Relaxed structures: Cd4Zn3Se2Te5

One point defect at a time was put into Cd4Zn3Se2Te5: Zn vacancy (site 1 of 3); Cd vacancy (next to 1 Se and 3 Te); Cd vacancy (next to 4 Te). The perfect cell has 42 atoms. Its lattice was held, and the atoms relaxed.

Cd4Zn3Se2Te5 (R3m), relaxed in r2SCAN:
{"group": "R3m", "cell": {"a": 4.41, "c": 76.02}, "sites": [["Cd", "3a", 0, 0, 0.1429], ["Cd", "3a", 0, 0, 0.2866], ["Cd", "3a", 0, 0, 0.5681], ["Cd", "3a", 0, 0, 0.8557], ["Se", "3a", 0, 0, 0.5333], ["Se", "3a", 0, 0, 0.8207], ["Te", "3a", 0, 0, 0.1056], ["Te", "3a", 0, 0, 0.2496], ["Te", "3a", 0, 0, 0.393], ["Te", "3a", 0, 0, 0.6804], ["Te", "3a", 0, 0, 0.968], ["Zn", "3a", 0, 0, 0.0028], ["Zn", "3a", 0, 0, 0.4279], ["Zn", "3a", 0, 0, 0.7153]]}

Cd4Zn3Se2Te5 (R3m), relaxed in PBEsol:
{"group": "R3m", "cell": {"a": 4.376, "c": 75.242}, "sites": [["Cd", "3a", 0, 0, 0.1443], ["Cd", "3a", 0, 0, 0.4318], ["Cd", "3a", 0, 0, 0.7135], ["Cd", "3a", 0, 0, 0.857], ["Se", "3a", 0, 0, 0.1793], ["Se", "3a", 0, 0, 0.4667], ["Te", "3a", 0, 0, 0.0321], ["Te", "3a", 0, 0, 0.3196], ["Te", "3a", 0, 0, 0.607], ["Te", "3a", 0, 0, 0.7504], ["Te", "3a", 0, 0, 0.8944], ["Zn", "3a", 0, 0, 0.2847], ["Zn", "3a", 0, 0, 0.572], ["Zn", "3a", 0, 0, 0.9972]]}

A neutral Zn vacancy (site 1 of 3) in Cd4Zn3Se2Te5 (R3m), 42-atom cell, relaxed in r2SCAN:
41
Lattice="0 -7.6385 0 6.6152 -3.8193 0 -2.2051 1.2731 25.3401" pbc="T T T"
Te 0 0 2.157
Te 4.411 -7.639 2.424
Te 2.206 -3.82 2.424
Cd 2.102 -6.426 3.487
Cd 4.514 -2.606 3.488
Cd 0.001 -2.427 3.487
Te 2.203 -6.365 6.328
Te -0.001 -2.545 6.328
Te 4.41 -2.546 6.328
Cd -0.001 -5.095 7.473
Cd 4.412 -5.09 7.473
Cd 2.201 -1.271 7.473
Se -0.002 -5.09 10.123
Se 4.407 -5.092 10.123
Se 2.204 -1.273 10.123
Cd 4.409 -7.638 10.975
Cd 2.204 -3.818 10.975
Cd -0.002 0.001 10.972
Se 4.409 -7.638 13.636
Se 2.205 -3.819 13.636
Se -0.001 0.001 13.633
Cd 2.204 -6.365 14.499
Cd 0 -2.545 14.499
Cd 4.41 -2.546 14.5
Te 2.205 -6.366 17.339
Te 0 -2.546 17.339
Te 4.411 -2.546 17.342
Zn 0.002 -5.092 18.198
Zn 4.411 -5.094 18.198
Zn 2.204 -1.273 18.198
Te -0.008 -5.098 20.84
Te 4.411 -5.082 20.84
Te 2.215 -1.279 20.841
Zn 4.411 -7.623 21.733
Zn 2.192 -3.828 21.733
Zn 0.014 -0.008 21.732
Te 4.412 -7.683 24.343
Te 2.244 -3.799 24.343
Te -0.036 0.021 24.343
Zn 2.207 -6.367 25.05
Zn 0.002 -2.547 25.05

A neutral Zn vacancy (site 1 of 3) in Cd4Zn3Se2Te5 (R3m), 42-atom cell, relaxed in PBEsol:
41
Lattice="0 -7.5794 0 6.564 -3.7897 0 -2.188 1.2632 25.0807" pbc="T T T"
Te -0.002 0.001 2.03
Te 4.375 -7.579 2.402
Te 2.187 -3.789 2.402
Cd 2.064 -6.387 3.416
Cd 4.498 -2.597 3.418
Cd -0.001 -2.384 3.416
Te 2.181 -6.319 6.232
Te -0.002 -2.519 6.232
Te 4.381 -2.529 6.233
Cd -0.001 -5.052 7.37
Cd 4.374 -5.053 7.37
Cd 2.186 -1.262 7.37
Se 4.372 -5.054 10.002
Se -0.001 -5.049 10.002
Se 2.188 -1.263 10.002
Cd -0.002 0.001 10.846
Cd 4.375 -7.58 10.854
Cd 2.187 -3.788 10.854
Se 4.376 -7.581 13.5
Se 2.189 -3.789 13.5
Se -0.001 0.001 13.494
Cd 2.187 -6.317 14.356
Cd 0 -2.525 14.356
Cd 4.378 -2.527 14.362
Te 2.189 -6.317 17.176
Te 0.001 -2.527 17.176
Te 4.377 -2.527 17.184
Zn 0.004 -5.052 18.03
Zn 4.377 -5.057 18.03
Zn 2.186 -1.262 18.03
Te -0.003 -5.056 20.659
Te 4.378 -5.049 20.659
Te 2.194 -1.267 20.659
Zn 4.378 -7.572 21.542
Zn 2.182 -3.795 21.542
Zn 0.009 -0.005 21.541
Te 4.378 -7.666 24.141
Te 2.264 -3.748 24.141
Te -0.075 0.043 24.14
Zn 2.189 -6.318 24.792
Zn 0.002 -2.526 24.792

A neutral Cd vacancy (next to 1 Se and 3 Te) in Cd4Zn3Se2Te5 (R3m), 42-atom cell, relaxed in r2SCAN:
41
Lattice="0 -7.6385 0 6.6152 -3.8193 0 -2.2051 1.2731 25.3401" pbc="T T T"
Te 0.003 -7.639 2.508
Te 4.412 -7.641 2.508
Te 2.207 -3.82 2.507
Cd 4.412 -10.178 3.719
Cd 2.2 -6.37 3.719
Cd 0.009 -2.552 3.718
Te 2.478 -6.211 6.487
Te 4.412 -2.86 6.487
Te -0.268 -2.391 6.486
Cd 0.003 -5.093 7.412
Cd 2.207 -1.276 7.412
Se 4.407 -5.09 9.9
Se -0.003 -5.091 10.081
Se 2.203 -1.272 10.081
Cd 4.408 -7.539 10.848
Cd 2.287 -3.867 10.849
Cd -0.088 -0.048 10.848
Se -0.001 -7.636 13.561
Se 4.407 -7.639 13.561
Se 2.2 -3.817 13.562
Cd 2.206 -6.362 14.393
Cd -0.007 -2.542 14.393
Cd 4.408 -2.549 14.393
Te 4.41 -10.183 17.283
Te 2.204 -6.366 17.283
Te -0.002 -2.545 17.283
Zn 0 -5.091 18.127
Zn 4.408 -5.091 18.127
Zn 2.204 -1.274 18.127
Te 0.002 -5.092 20.81
Te 4.409 -5.092 20.81
Te 2.206 -1.275 20.81
Zn 4.411 -7.639 21.659
Zn 2.206 -3.82 21.67
Zn 0.001 0 21.659
Te 4.412 -7.64 24.329
Te 2.207 -3.82 24.346
Te 0.002 -0.001 24.329
Zn 4.419 -10.182 25.196
Zn 2.207 -6.375 25.196
Zn -0.005 -2.543 25.196

A neutral Cd vacancy (next to 1 Se and 3 Te) in Cd4Zn3Se2Te5 (R3m), 42-atom cell, relaxed in PBEsol:
41
Lattice="0 -7.5794 0 6.564 -3.7897 0 -2.188 1.2632 25.0807" pbc="T T T"
Te 0.008 -7.577 2.512
Te 4.377 -7.588 2.512
Te 2.185 -3.788 2.511
Cd 2.189 -6.317 3.711
Cd 0.003 -2.528 3.708
Cd 4.377 -2.527 3.711
Te 2.504 -6.136 6.453
Te 4.378 -2.891 6.453
Te -0.312 -2.347 6.45
Cd 0.003 -5.053 7.305
Cd 2.19 -1.265 7.305
Se 4.374 -5.052 9.727
Se -0.002 -5.052 9.964
Se 2.186 -1.262 9.964
Cd 4.374 -7.475 10.709
Cd 2.275 -3.84 10.709
Cd -0.091 -0.051 10.709
Se 4.374 -7.576 13.401
Se 2.187 -3.789 13.401
Se -0.004 0.001 13.401
Cd 2.187 -6.315 14.232
Cd -0.003 -2.525 14.232
Cd 4.374 -2.526 14.232
Te 4.376 -10.104 17.094
Te 2.186 -6.317 17.094
Te -0.001 -2.526 17.094
Zn 0.001 -5.051 17.936
Zn 4.373 -5.051 17.932
Zn 2.187 -1.264 17.936
Te 0.002 -5.052 20.599
Te 4.374 -5.052 20.596
Te 2.188 -1.266 20.599
Zn 4.376 -7.579 21.444
Zn 0 0 21.444
Zn 2.189 -3.79 21.458
Te 4.377 -7.58 24.094
Te 2.19 -3.791 24.116
Te 0.001 -0.001 24.094
Zn 4.385 -10.102 24.959
Zn 2.189 -6.326 24.959
Zn -0.006 -2.523 24.959

A neutral Cd vacancy (next to 4 Te) in Cd4Zn3Se2Te5 (R3m), 42-atom cell, spin-polarized, relaxed in r2SCAN:
41
Lattice="0 -7.6385 0 6.6152 -3.8193 0 -2.2051 1.2731 25.3401" pbc="T T T"
Te 4.411 -7.942 2.531
Te 2.469 -3.669 2.531
Te 6.36 -3.672 2.529
Cd 2.208 -6.364 3.388
Cd 0 -2.549 3.388
Te 4.411 -2.547 6.085
Te 2.206 -6.366 6.302
Te 0.001 -2.547 6.302
Cd -0.096 -5.149 7.418
Cd 4.411 -4.981 7.418
Cd 2.302 -1.329 7.417
Se 0 -5.092 10.081
Se 4.41 -5.093 10.081
Se 2.204 -1.273 10.081
Cd 4.41 -7.642 10.93
Cd 2.208 -3.818 10.93
Cd -0.003 0.002 10.93
Se 4.41 -7.637 13.606
Se 2.203 -3.82 13.606
Se -0.002 0.001 13.606
Cd 2.204 -6.367 14.47
Cd 0.001 -2.545 14.47
Cd 4.408 -2.545 14.468
Te 2.204 -6.367 17.327
Te 0.001 -2.544 17.327
Te 4.407 -2.544 17.326
Zn -0.001 -5.092 18.178
Zn 4.409 -5.092 18.178
Zn 2.204 -1.273 18.191
Te 0 -5.092 20.837
Te 4.41 -5.092 20.837
Te 2.205 -1.273 20.858
Zn 4.418 -7.634 21.706
Zn 2.205 -3.828 21.706
Zn -0.008 0.005 21.706
Te 4.421 -7.632 24.357
Te 2.205 -3.833 24.357
Te -0.011 0.006 24.358
Zn 2.205 -6.372 25.262
Zn 0.006 -2.542 25.262
Zn 4.403 -2.542 25.257

A neutral Cd vacancy (next to 4 Te) in Cd4Zn3Se2Te5 (R3m), 42-atom cell, spin-polarized, relaxed in PBEsol:
41
Lattice="0 -7.5794 0 6.564 -3.7897 0 -2.188 1.2632 25.0807" pbc="T T T"
Te 4.377 -7.926 2.543
Te 2.489 -3.617 2.543
Te 6.268 -3.619 2.542
Cd 2.189 -6.316 3.334
Cd 0.001 -2.528 3.334
Te 4.375 -2.526 5.959
Te 2.188 -6.315 6.224
Te -0.001 -2.527 6.224
Cd -0.105 -5.113 7.314
Cd 4.375 -4.932 7.314
Cd 2.29 -1.322 7.314
Se -0.003 -5.054 9.957
Se 4.375 -5.05 9.957
Se 2.189 -1.264 9.957
Cd 4.375 -7.58 10.801
Cd 2.188 -3.789 10.801
Cd -0.002 0.001 10.801
Se 4.377 -7.577 13.459
Se 2.186 -3.792 13.459
Se -0.001 0 13.459
Cd 2.188 -6.318 14.317
Cd 0.002 -2.525 14.317
Cd 4.374 -2.525 14.313
Te 2.188 -6.319 17.15
Te 0.003 -2.525 17.15
Te 4.373 -2.525 17.147
Zn 0 -5.053 17.993
Zn 4.376 -5.053 17.993
Zn 2.189 -1.264 18.01
Te 0.001 -5.053 20.634
Te 4.377 -5.053 20.634
Te 2.189 -1.264 20.661
Zn 4.386 -7.574 21.499
Zn 2.189 -3.801 21.499
Zn -0.008 0.005 21.5
Te 4.392 -7.571 24.133
Te 2.188 -3.808 24.133
Te -0.014 0.008 24.134
Zn 2.188 -6.329 25.032
Zn 0.011 -2.52 25.032
Zn 4.365 -2.52 25.029
